Computed properties of CoPt5 (P4/mmm)

This crystal was derived from CoAu5 (P4/mmm) by replacing Au by Pt.

Method
Structure relaxed by PBEsol in the program VASP. Relaxed separately: the machine-learned potential MACE-MPA-0.

Computing times, on virtual CPUs of a shared Intel Xeon server
Method | k-points | One run
PBEsol (VASP) | 13×13×3 | not given
OFR2 (VASP) | 13×13×3 | not given
MACE-MPA-0 | n/a | under 1 s on 1 CPU
PBEsol+DMFT (w2dynamics) | 16×16×4 | 10 min on 8 CPUs
One run is the wall time to compute the 6-atom cell from scratch, at fixed geometry with those k-points, plus any analysis of its bands, orbitals and charges, which differs between methods. DMFT's k-points and times are for primitive cells, which can have fewer atoms, and one run covers its bands and all the iterations of its loop.

The anisotropy is the energy with the spins across an axis, as a mean over such directions, less that with them along it. Here that axis is the crystal's main axis of symmetry. It is the spin-orbit part alone, with no dipolar or shape energy, for a perfectly ordered crystal at 0 K, from the magnetic force theorem on a finer k-mesh than the one listed (in the first method, 24×24×6). In tests on 17 metals, PBEsol gave the measured sign for 16, but came within a factor of two for only 10. Bulk CoPt5 was computed with parallel spins. At its relaxed geometry under PBEsol, the lower of two antiparallel starts ends within 15 meV per magnetic atom, so the true order is left open.

Properties
Formation energy (eV/atom): PBEsol gives −0.036, MACE-MPA-0 gives −0.054
Spin moment per atom (μB): PBEsol gives 0.46
Volume per atom (Å³): PBEsol gives 14.33, MACE-MPA-0 gives 15.02
Magnetocrystalline anisotropy (positive for an easy axis), in meV/atom: PBEsol gives 0.144

It has no band gap in PBEsol, and the states at the Fermi level are mainly Pt d. In GPAW, PBEsol gives a magnetocrystalline anisotropy (positive for an easy axis) of 0.094 meV/atom. With levels on about a quarter more k-points along each axis than its usual fine mesh, PBEsol gives a magnetocrystalline anisotropy (positive for an easy axis) of 0.185 meV/atom. Dynamical mean-field theory (PBEsol+DMFT in w2dynamics; U = 7.3 eV and J = 0.88 eV on Co d) describes the paramagnet at 600 K. Such results depend on U and J. The paramagnet is a metal whose quasiparticles are damped, so its mass enhancement is rough. It has a mass enhancement of 1.9 and unscreened d moments of up to 1.4 μB.

Stability
At 0 K, MACE-MPA-0 finds no imaginary vibration in a supercell of 24 atoms.

Structure
The crystal is tetragonal (P4/mmm). Its primitive cell in POSCAR format:
CoPt5
1.0
-2.7273 0 0
0 -2.7273 0
0 0 11.5559
Co Pt
1 5
Direct
0 0 0
0.5 0.5 0.5
0 0 0.3268
0 0 0.6732
0.5 0.5 0.1509
0.5 0.5 0.8491